Relaxed structures: VPt2Se4Te2

In VPt2Se4Te2, every V atom was replaced by Nb, Mo, Ta or W. Each began in the structure of VPt2Se4Te2, and the atoms and the lattice relaxed within its symmetry.

VPt2Se4Te2 (C2/m), spin-polarized, relaxed in rVV10 (our DFT code):
{"group": "C2/m", "cell": {"a": 6.754, "b": 11.409, "c": 5.561, "beta": 92.93}, "sites": [["Pt", "4g", 0, 0.3296, 0], ["Se", "8j", 0.1815, 0.1619, 0.2422], ["Te", "4i", 0.1779, 0.5, 0.2748], ["V", "2a", 0, 0, 0]]}

VPt2Se4Te2 (C2/m), spin-polarized, relaxed in optPBE-vdW (VASP):
{"group": "C2/m", "cell": {"a": 6.718, "b": 11.342, "c": 5.655, "beta": 93.19}, "sites": [["Pt", "4g", 0, 0.3295, 0], ["Se", "8j", 0.183, 0.1621, 0.2376], ["Te", "4i", 0.1775, 0.5, 0.27], ["V", "2a", 0, 0, 0]]}

NbPt2Se4Te2 (C2/m), unstable to distortion according to a learned potential, relaxed in rVV10 (our DFT code):
{"group": "C2/m", "cell": {"a": 6.771, "b": 11.356, "c": 5.893, "beta": 95.2}, "sites": [["Nb", "2a", 0, 0, 0], ["Pt", "4g", 0, 0.3296, 0], ["Se", "8j", 0.194, 0.1656, 0.2416], ["Te", "4i", 0.1777, 0.5, 0.2764]]}

NbPt2Se4Te2 (C2/m), unstable to distortion according to a learned potential, relaxed in optPBE-vdW (VASP):
{"group": "C2/m", "cell": {"a": 6.679, "b": 11.213, "c": 6.253, "beta": 97.05}, "sites": [["Nb", "2a", 0, 0, 0], ["Pt", "4g", 0, 0.3289, 0], ["Se", "8j", 0.2022, 0.1663, 0.2311], ["Te", "4i", 0.1824, 0.5, 0.2631]]}

MoPt2Se4Te2 (C2/m), spin-polarized, unstable to distortion according to a learned potential, relaxed in optPBE-vdW (VASP):
{"group": "C2/m", "cell": {"a": 6.786, "b": 11.463, "c": 5.664, "beta": 93.95}, "sites": [["Mo", "2a", 0, 0, 0], ["Pt", "4g", 0, 0.3298, 0], ["Se", "8j", 0.1891, 0.1653, 0.2387], ["Te", "4i", 0.1756, 0.5, 0.2717]]}

MoPt2Se4Te2 (C2/m), spin-polarized, unstable to distortion according to a learned potential, relaxed in r2SCAN+rVV10 (our DFT code):
{"group": "C2/m", "cell": {"a": 6.683, "b": 11.363, "c": 5.535, "beta": 94.22}, "sites": [["Mo", "2a", 0, 0, 0], ["Pt", "4g", 0, 0.3296, 0], ["Se", "8j", 0.1908, 0.1672, 0.2398], ["Te", "4i", 0.1733, 0.5, 0.2734]]}

TaPt2Se4Te2 (C2/m), unstable to distortion according to a learned potential, relaxed in rVV10 (our DFT code):
{"group": "C2/m", "cell": {"a": 6.699, "b": 11.365, "c": 5.987, "beta": 95.25}, "sites": [["Pt", "4g", 0, 0.3306, 0], ["Se", "8j", 0.1913, 0.1651, 0.2396], ["Ta", "2a", 0, 0, 0], ["Te", "4i", 0.1798, 0.5, 0.2764]]}

TaPt2Se4Te2 (C2/m), unstable to distortion according to a learned potential, relaxed in optPBE-vdW (VASP):
{"group": "C2/m", "cell": {"a": 6.635, "b": 11.264, "c": 6.248, "beta": 96.24}, "sites": [["Pt", "4g", 0, 0.3302, 0], ["Se", "8j", 0.1959, 0.1656, 0.231], ["Ta", "2a", 0, 0, 0], ["Te", "4i", 0.1819, 0.5, 0.2654]]}

WPt2Se4Te2 (C2/m), unstable to distortion according to a learned potential, relaxed in optPBE-vdW (VASP):
{"group": "C2/m", "cell": {"a": 6.826, "b": 11.312, "c": 5.708, "beta": 92.73}, "sites": [["Pt", "4g", 0, 0.3286, 0], ["Se", "8j", 0.1802, 0.1606, 0.2385], ["Te", "4i", 0.1731, 0.5, 0.2674], ["W", "2a", 0, 0, 0]]}

WPt2Se4Te2 (C2/m), unstable to distortion according to a learned potential, relaxed in r2SCAN+rVV10 (our DFT code):
{"group": "C2/m", "cell": {"a": 6.741, "b": 11.122, "c": 5.562, "beta": 92.34}, "sites": [["Pt", "4g", 0, 0.3277, 0], ["Se", "8j", 0.1813, 0.1611, 0.2409], ["Te", "4i", 0.1715, 0.5, 0.2677], ["W", "2a", 0, 0, 0]]}

NbPt2Se4Te2 (C2/m), held on the lattice of VPt2Se4Te2, relaxed in rVV10 (our DFT code):
{"group": "C2/m", "cell": {"a": 6.754, "b": 11.409, "c": 5.561, "beta": 92.93}, "sites": [["Nb", "2a", 0, 0, 0], ["Pt", "4g", 0, 0.3297, 0], ["Se", "8j", 0.1844, 0.165, 0.253], ["Te", "4i", 0.1715, 0.5, 0.2852]]}

NbPt2Se4Te2 (C2/m), held on the lattice of VPt2Se4Te2, relaxed in optPBE-vdW (VASP):
{"group": "C2/m", "cell": {"a": 6.718, "b": 11.341, "c": 5.655, "beta": 93.18}, "sites": [["Nb", "2a", 0, 0, 0], ["Pt", "4g", 0, 0.3296, 0], ["Se", "8j", 0.1861, 0.165, 0.2485], ["Te", "4i", 0.1711, 0.5, 0.2806]]}

NbPt2Se4Te2 (C2/m), held on the lattice of VPt2Se4Te2, relaxed in r2SCAN+rVV10 (our DFT code):
{"group": "C2/m", "cell": {"a": 6.67, "b": 11.161, "c": 5.503, "beta": 93.04}, "sites": [["Nb", "2a", 0, 0, 0], ["Pt", "4g", 0, 0.3287, 0], ["Se", "8j", 0.1881, 0.1656, 0.2504], ["Te", "4i", 0.1696, 0.5, 0.281]]}
